Relaxed structures: BaSr2P2O8

One point defect at a time was put into BaSr2P2O8: P vacancy; Sr vacancy. The perfect cell has 26 atoms. Its lattice was held, and the atoms relaxed.

A neutral P vacancy in BaSr2P2O8 (R-3m), 26-atom cell, spin-polarized, relaxed in PBE (Quantum ESPRESSO):
25
Lattice="5.5165 0 0 -2.7583 4.7775 0 2.7583 1.5925 13.66" pbc="T T T"
O 2.758 1.592 0.125
P 2.758 1.592 1.678
O 1.479 0.854 2.196
O 4.038 0.854 2.196
O 2.758 3.07 2.196
Sr 0 3.185 2.879
Sr 2.758 4.777 4.42
O 1.485 2.328 4.786
O 4.031 2.328 4.786
O 0 4.9 4.786
P 2.758 1.592 5.334
O 2.758 1.592 6.87
O 2.758 4.777 6.88
Ba 5.517 3.185 6.958
P 2.758 4.777 8.451
O 5.517 1.47 8.966
O 1.485 4.042 8.966
O 4.031 4.042 8.966
Sr 2.758 1.592 9.475
Sr 5.517 3.185 11.199
O 2.758 3.161 11.565
O 1.358 5.586 11.565
O 4.159 5.586 11.565
O 2.758 4.777 11.887
Ba 2.758 1.592 13.626

A neutral Sr vacancy in BaSr2P2O8 (R-3m), 26-atom cell, spin-polarized, relaxed in PBE (Quantum ESPRESSO):
25
Lattice="5.5165 0 0 -2.7583 4.7775 0 2.7583 1.5925 13.66" pbc="T T T"
O 2.743 1.598 0.062
O -0.015 3.19 0.123
P 2.743 1.598 1.605
O 3.966 0.777 2.138
O 1.421 0.949 2.138
O 2.843 3.067 2.138
Sr -0.015 3.19 2.608
Sr 2.743 4.783 4.265
O 4.067 2.251 4.675
O 1.516 2.418 4.675
O -0.111 4.902 4.675
P 2.743 1.598 5.202
O 2.743 1.598 6.737
O 2.743 4.783 6.828
Ba 5.502 3.19 6.871
P 2.743 4.783 8.389
O 5.468 1.455 8.924
O 1.505 4.029 8.924
O 4.015 4.087 8.924
Sr 5.502 3.19 10.834
O 3.095 3.365 11.712
O 1.34 5.188 11.712
O 3.796 5.796 11.712
P 2.743 4.783 12.217
Ba 8.26 1.598 13.643
